Relaxed structures: Ga2O3

One point defect at a time was put into Ga2O3: O vacancy; O interstitial. The perfect cell has 40 atoms. Its lattice was held, and the atoms relaxed.

A neutral O vacancy in Ga2O3 (R-3c), 40-atom cell, relaxed in PBE (VASP):
{"group": "C2", "cell": {"a": 10.814, "b": 10.132, "c": 7.409, "beta": 95.12}, "sites": [["Ga", "4c", 0.1057, 0.7517, 0.8933], ["Ga", "4c", 0.1057, 0.25, 0.8934], ["Ga", "4c", 0.1062, 0.7511, 0.3946], ["Ga", "4c", 0.1116, 0.2407, 0.388], ["Ga", "4c", 0.1186, 0.4908, 0.5935], ["Ga", "4c", 0.1441, 0.5013, 0.1038], ["Ga", "4c", 0.1468, 0.0002, 0.1092], ["Ga", "4c", 0.1477, 0.0004, 0.6025], ["O", "2a", 0, 0.1, 0], ["O", "2a", 0, 0.6001, 0], ["O", "2b", 0, 0.9037, 0.5], ["O", "4c", 0.0738, 0.1797, 0.6471], ["O", "4c", 0.0747, 0.3277, 0.1562], ["O", "4c", 0.0749, 0.6765, 0.6511], ["O", "4c", 0.0771, 0.8267, 0.1512], ["O", "4c", 0.1704, 0.4249, 0.8457], ["O", "4c", 0.1744, 0.5772, 0.3456], ["O", "4c", 0.1748, 0.9262, 0.8485], ["O", "4c", 0.1761, 0.0719, 0.3502], ["O", "4c", 0.2463, 0.3472, 0.4976], ["O", "4c", 0.2493, 0.153, 0.0025]]}

A neutral O interstitial in Ga2O3 (R-3c), 40-atom cell, relaxed in PBE (VASP):
{"group": "C2", "cell": {"a": 10.814, "b": 10.132, "c": 7.409, "beta": 95.12}, "sites": [["Ga", "4c", 0.1054, 0.2474, 0.8942], ["Ga", "4c", 0.1075, 0.2501, 0.3953], ["Ga", "4c", 0.1082, 0.7471, 0.3843], ["Ga", "4c", 0.1083, 0.7507, 0.8927], ["Ga", "4c", 0.141, 0.501, 0.6086], ["Ga", "4c", 0.1413, 0.4962, 0.0975], ["Ga", "4c", 0.1455, 0.9994, 0.1094], ["Ga", "4c", 0.1575, 0.0053, 0.6177], ["O", "2a", 0, 0.0948, 0], ["O", "2a", 0, 0.5962, 0], ["O", "2b", 0, 0.401, 0.5], ["O", "4c", 0.0008, 0.914, 0.3996], ["O", "4c", 0.0739, 0.6754, 0.6497], ["O", "4c", 0.0743, 0.3227, 0.1518], ["O", "4c", 0.0797, 0.1764, 0.65], ["O", "4c", 0.081, 0.821, 0.1401], ["O", "4c", 0.1693, 0.5728, 0.3431], ["O", "4c", 0.1712, 0.4224, 0.845], ["O", "4c", 0.1814, 0.0795, 0.3505], ["O", "4c", 0.1826, 0.9238, 0.857], ["O", "4c", 0.2468, 0.8495, 0.5003], ["O", "4c", 0.249, 0.15, 0.0027]]}
